Relaxed structures: Pd7Ag5

One point defect at a time was put into Pd7Ag5: Pd vacancy (site 3 of 5); Ag vacancy (next to 6 Ag and 6 Pd); Ag vacancy (next to 5 Ag and 7 Pd). The perfect cell has 36 atoms. Its lattice was held, and the atoms relaxed.

Pd7Ag5 (Pmm2), relaxed in r2SCAN:
{"group": "Pmm2", "cell": {"a": 2.815, "b": 8.41, "c": 8.007}, "sites": [["Ag", "1d", 0.5, 0.5, 0.2461], ["Ag", "2g", 0, 0.3326, 0.9901], ["Ag", "2h", 0.5, 0.1643, 0.7389], ["Pd", "1a", 0, 0, 0.4847], ["Pd", "1a", 0, 0, 0.9985], ["Pd", "1d", 0.5, 0.5, 0.7342], ["Pd", "2g", 0, 0.3319, 0.4911], ["Pd", "2h", 0.5, 0.1666, 0.2432]]}

Pd7Ag5 (Pmm2), relaxed in PBEsol:
{"group": "Pmm2", "cell": {"a": 2.787, "b": 8.337, "c": 7.921}, "sites": [["Ag", "1d", 0.5, 0.5, 0.2451], ["Ag", "2g", 0, 0.3329, 0.9899], ["Ag", "2h", 0.5, 0.1642, 0.7394], ["Pd", "1a", 0, 0, 0.485], ["Pd", "1a", 0, 0, 0.999], ["Pd", "1d", 0.5, 0.5, 0.7334], ["Pd", "2g", 0, 0.3319, 0.4909], ["Pd", "2h", 0.5, 0.1663, 0.2436]]}

A neutral Pd vacancy (site 3 of 5) in Pd7Ag5 (Pmm2), 36-atom cell, relaxed in r2SCAN:
{"group": "Pmm2", "cell": {"a": 8.41, "b": 8.444, "c": 8.007}, "sites": [["Ag", "1d", 0.5, 0.5, 0.7551], ["Ag", "2e", 0.3324, 0, 0.0096], ["Ag", "2f", 0.1675, 0.5, 0.261], ["Ag", "2h", 0.5, 0.1675, 0.7539], ["Ag", "4i", 0.1648, 0.1671, 0.2617], ["Ag", "4i", 0.3338, 0.3342, 0.0124], ["Pd", "1a", 0, 0, 0.0002], ["Pd", "1a", 0, 0, 0.5157], ["Pd", "2e", 0.3322, 0, 0.5088], ["Pd", "2f", 0.1675, 0.5, 0.7573], ["Pd", "2g", 0, 0.3334, 0.0025], ["Pd", "2g", 0, 0.3342, 0.5146], ["Pd", "2h", 0.5, 0.1673, 0.2656], ["Pd", "4i", 0.167, 0.1678, 0.756], ["Pd", "4i", 0.3347, 0.336, 0.5062]]}

A neutral Pd vacancy (site 3 of 5) in Pd7Ag5 (Pmm2), 36-atom cell, relaxed in PBEsol:
{"group": "Pmm2", "cell": {"a": 8.337, "b": 8.36, "c": 7.921}, "sites": [["Ag", "1d", 0.5, 0.5, 0.7559], ["Ag", "2e", 0.3327, 0, 0.0098], ["Ag", "2f", 0.1674, 0.5, 0.2606], ["Ag", "2h", 0.5, 0.1675, 0.7549], ["Ag", "4i", 0.1648, 0.1671, 0.2612], ["Ag", "4i", 0.3341, 0.3342, 0.0127], ["Pd", "1a", 0, 0, 0.5154], ["Pd", "1a", 0, 0, 0.9998], ["Pd", "2e", 0.3323, 0, 0.5089], ["Pd", "2f", 0.1673, 0.5, 0.7567], ["Pd", "2g", 0, 0.3334, 0.002], ["Pd", "2g", 0, 0.3341, 0.5143], ["Pd", "2h", 0.5, 0.1672, 0.2665], ["Pd", "4i", 0.1669, 0.1678, 0.7557], ["Pd", "4i", 0.3347, 0.336, 0.5065]]}

A neutral Ag vacancy (next to 6 Ag and 6 Pd) in Pd7Ag5 (Pmm2), 36-atom cell, relaxed in r2SCAN:
{"group": "Pmm2", "cell": {"a": 8.41, "b": 8.444, "c": 8.007}, "sites": [["Ag", "2e", 0.3332, 0, 0.009], ["Ag", "2f", 0.1653, 0.5, 0.2605], ["Ag", "2h", 0.5, 0.1728, 0.7547], ["Ag", "4i", 0.1655, 0.1676, 0.2619], ["Ag", "4i", 0.3346, 0.3357, 0.0056], ["Pd", "1a", 0, 0, 0.0015], ["Pd", "1a", 0, 0, 0.515], ["Pd", "1d", 0.5, 0.5, 0.2656], ["Pd", "2e", 0.3333, 0, 0.5104], ["Pd", "2f", 0.1691, 0.5, 0.756], ["Pd", "2g", 0, 0.3337, 0], ["Pd", "2g", 0, 0.334, 0.5152], ["Pd", "2h", 0.5, 0.1681, 0.2664], ["Pd", "4i", 0.167, 0.1673, 0.7561], ["Pd", "4i", 0.3348, 0.3372, 0.5133]]}

A neutral Ag vacancy (next to 6 Ag and 6 Pd) in Pd7Ag5 (Pmm2), 36-atom cell, relaxed in PBEsol:
{"group": "Pmm2", "cell": {"a": 8.337, "b": 8.36, "c": 7.921}, "sites": [["Ag", "2e", 0.3334, 0, 0.0093], ["Ag", "2f", 0.1653, 0.5, 0.2601], ["Ag", "2h", 0.5, 0.1724, 0.7556], ["Ag", "4i", 0.1654, 0.1676, 0.2613], ["Ag", "4i", 0.3348, 0.3357, 0.006], ["Pd", "1a", 0, 0, 0.001], ["Pd", "1a", 0, 0, 0.5148], ["Pd", "1d", 0.5, 0.5, 0.2665], ["Pd", "2e", 0.3332, 0, 0.5106], ["Pd", "2f", 0.169, 0.5, 0.7558], ["Pd", "2g", 0, 0.3337, 0.9997], ["Pd", "2g", 0, 0.334, 0.515], ["Pd", "2h", 0.5, 0.168, 0.2671], ["Pd", "4i", 0.1669, 0.1674, 0.7558], ["Pd", "4i", 0.3348, 0.337, 0.5134]]}

A neutral Ag vacancy (next to 5 Ag and 7 Pd) in Pd7Ag5 (Pmm2), 36-atom cell, relaxed in r2SCAN:
35
Lattice="0 0 -8.0068 0 -8.4104 0 -8.444 0 0" pbc="T T T"
Pd -8.441 -8.409 -8.002
Pd -5.633 -8.409 -8.002
Pd -7.037 -7.002 -6.067
Pd -4.223 -7.007 -6.06
Pd -1.406 -7.007 -6.06
Pd -7.037 -1.404 -6.057
Pd -4.224 -1.406 -6.051
Pd -1.405 -1.406 -6.051
Ag -7.037 -4.213 -6.043
Ag -4.233 -4.223 -6.03
Ag -1.396 -4.223 -6.03
Pd -8.425 -8.386 -4.123
Pd -5.648 -8.386 -4.123
Pd -2.815 -8.407 -4.116
Pd -2.815 -5.637 -4.059
Pd -8.433 -2.777 -4.063
Pd -5.641 -2.777 -4.063
Pd -2.815 -2.796 -4.078
Pd -8.413 -5.639 -4.045
Pd -5.661 -5.639 -4.045
Ag -4.285 -7.044 -2.089
Ag -1.344 -7.044 -2.089
Pd -7.037 -4.195 -2.139
Pd -4.228 -4.215 -2.139
Pd -1.401 -4.215 -2.139
Ag -4.227 -1.383 -2.09
Ag -1.403 -1.383 -2.09
Ag -7.037 -1.234 -2.078
Ag -8.416 -5.638 -0.133
Ag -5.658 -5.638 -0.133
Ag -2.815 -5.626 -0.099
Ag -8.438 -2.8 -0.094
Ag -5.635 -2.8 -0.094
Ag -2.815 -2.809 -0.072
Pd -2.815 -0.004 -0.013

A neutral Ag vacancy (next to 5 Ag and 7 Pd) in Pd7Ag5 (Pmm2), 36-atom cell, relaxed in PBEsol:
35
Lattice="0 0 -7.9213 0 -8.337 0 -8.3596 0 0" pbc="T T T"
Pd -8.355 -8.334 -7.917
Pd -5.577 -8.334 -7.917
Pd -6.966 -6.943 -5.997
Pd -4.182 -6.948 -5.992
Pd -1.391 -6.948 -5.992
Ag -6.966 -4.176 -5.986
Ag -4.19 -4.185 -5.975
Ag -1.383 -4.185 -5.975
Pd -6.966 -1.388 -5.989
Pd -4.182 -1.39 -5.984
Pd -1.391 -1.39 -5.984
Pd -8.342 -8.314 -4.075
Pd -5.59 -8.314 -4.075
Pd -2.787 -8.334 -4.07
Pd -8.331 -5.588 -4.004
Pd -5.602 -5.588 -4.004
Pd -2.787 -5.586 -4.018
Pd -8.35 -2.755 -4.022
Pd -5.583 -2.755 -4.022
Pd -2.787 -2.772 -4.036
Ag -4.239 -6.981 -2.063
Ag -1.334 -6.981 -2.063
Pd -6.966 -4.162 -2.121
Pd -4.186 -4.178 -2.12
Pd -1.387 -4.178 -2.12
Ag -4.184 -1.371 -2.064
Ag -1.389 -1.371 -2.064
Ag -6.966 -1.236 -2.053
Ag -8.333 -5.586 -0.129
Ag -5.6 -5.586 -0.129
Ag -2.787 -5.574 -0.098
Ag -8.354 -2.777 -0.093
Ag -5.579 -2.777 -0.093
Ag -2.787 -2.785 -0.073
Pd -2.787 -0.003 -0.01
